Relaxed structures: GeBi2Te4

Sheets with different numbers of (0001) layers were taken from layered GeBi2Te4, stacked as in the bulk. Each sheet stands free in vacuum, and its atoms and in-plane lattice relaxed.

GeBi2Te4 (R-3m), relaxed in LDA (SIESTA):
{"group": "R-3m", "cell": {"a": 4.326, "c": 40.484}, "sites": [["Bi", "6c", 0, 0, 0.4245], ["Ge", "3a", 0, 0, 0], ["Te", "6c", 0, 0, 0.1347], ["Te", "6c", 0, 0, 0.2929]]}

A sheet of GeBi2Te4 (R-3m), 1 layer, relaxed in r2SCAN+rVV10 (VASP):
7
Lattice="4.3212 0 0 -2.1606 3.7423 0 0 0 24.0134" pbc="T T F"
Te 0 0 6.495
Bi 0 2.495 8.241
Te 2.161 1.247 10.346
Ge 0 0 12.007
Te 0 2.495 13.667
Bi 2.161 1.247 15.773
Te 0 0 17.519

A sheet of GeBi2Te4 (R-3m), 1 layer, relaxed in LDA (SIESTA):
7
Lattice="4.2929 0 0 -2.1464 3.7177 0 0 0 24.0134" pbc="T T F"
Te 0 0 6.528
Bi 0 2.478 8.281
Te 2.146 1.239 10.357
Ge 0 0 12.007
Te 0 2.478 13.656
Bi 2.146 1.239 15.733
Te 0 0 17.486

A sheet of GeBi2Te4 (R-3m), 2 layers, relaxed in r2SCAN+rVV10 (VASP):
14
Lattice="4.3293 0 0 -2.1646 3.7493 0 0 0 37.792" pbc="T T F"
Te 0 0 6.382
Bi 0 2.5 8.123
Te 2.165 1.25 10.227
Ge 0 0 11.879
Te 0 2.5 13.536
Bi 2.165 1.25 15.631
Te 0 0 17.381
Te 0 2.5 20.411
Bi 2.165 1.25 22.161
Te 0 0 24.256
Ge 0 2.5 25.913
Te 2.165 1.25 27.565
Bi 0 0 29.669
Te 0 2.5 31.41

A sheet of GeBi2Te4 (R-3m), 2 layers, relaxed in LDA (SIESTA):
14
Lattice="4.3093 0 0 -2.1546 3.7319 0 0 0 37.792" pbc="T T F"
Te 0 0 6.664
Bi 0 2.488 8.408
Te 2.155 1.244 10.48
Ge 0 0 12.115
Te 0 2.488 13.766
Bi 2.155 1.244 15.826
Te 0 0 17.595
Te 0 2.488 20.197
Bi 2.155 1.244 21.966
Te 0 0 24.026
Ge 0 2.488 25.677
Te 2.155 1.244 27.312
Bi 0 0 29.384
Te 0 2.488 31.128
